Relaxed structures: Al2NP

Films of Al2NP with (11-20) faces were cut to different thicknesses. Each has the bulk's composition, and bare surfaces. Indices refer to the conventional cell of the ordered crystal (P3m1). The in-plane lattice was held at the bulk's, and all atoms relaxed.

Al2NP (P3m1), relaxed in LDA (GPAW):
{"group": "P3m1", "cell": {"a": 3.435, "c": 5.734}, "sites": [["Al", "1a", 0, 0, 0.0493], ["Al", "1b", "1/3", "2/3", 0.4616], ["N", "1a", 0, 0, 0.3788], ["P", "1b", "1/3", "2/3", 0.8702]]}

The (11-20) surface of Al2NP (P3m1), 3.4 Å film, relaxed in LDA (GPAW):
8
Lattice="5.7329 0 0 0 5.95 0 0 0 14.7173" pbc="T T F"
P 0.795 3.144 5.98
Al 2.832 3.246 7.009
N 3.716 4.768 7.216
Al 5.499 4.708 7.271
Al 5.499 1.733 7.447
N 3.716 1.793 7.501
Al 2.832 0.271 7.708
P 0.795 0.169 8.738

The (11-20) surface of Al2NP (P3m1), 5.2 Å film, relaxed in LDA (GPAW):
12
Lattice="5.7329 0 0 0 5.95 0 0 0 16.4347" pbc="T T F"
P 0.711 2.789 6.072
Al 5.465 4.768 6.615
N 3.677 4.866 6.775
Al 2.855 3.252 6.853
Al 3.201 0.047 8.217
P 0.804 0.089 8.217
N 3.583 2.045 8.217
Al 5.52 2.17 8.217
Al 2.855 3.252 9.582
N 3.677 4.866 9.66
Al 5.465 4.768 9.82
P 0.711 2.789 10.363

The (11-20) surface of Al2NP (P3m1), 6.9 Å film, relaxed in LDA (GPAW):
16
Lattice="5.7329 0 0 0 5.95 0 0 0 18.152" pbc="T T F"
P 0.722 2.842 5.917
Al 5.465 4.711 6.729
Al 2.745 3.233 7.006
N 3.689 4.786 7.01
Al 5.493 2.107 7.955
N 3.598 2.007 8.173
P 0.781 0.078 8.281
Al 3.191 0.068 8.283
Al 3.191 3.043 9.869
P 0.781 3.053 9.871
N 3.598 4.982 9.979
Al 5.493 5.082 10.197
Al 2.745 0.258 11.146
N 3.689 1.811 11.142
Al 5.465 1.736 11.423
P 0.722 5.817 12.235
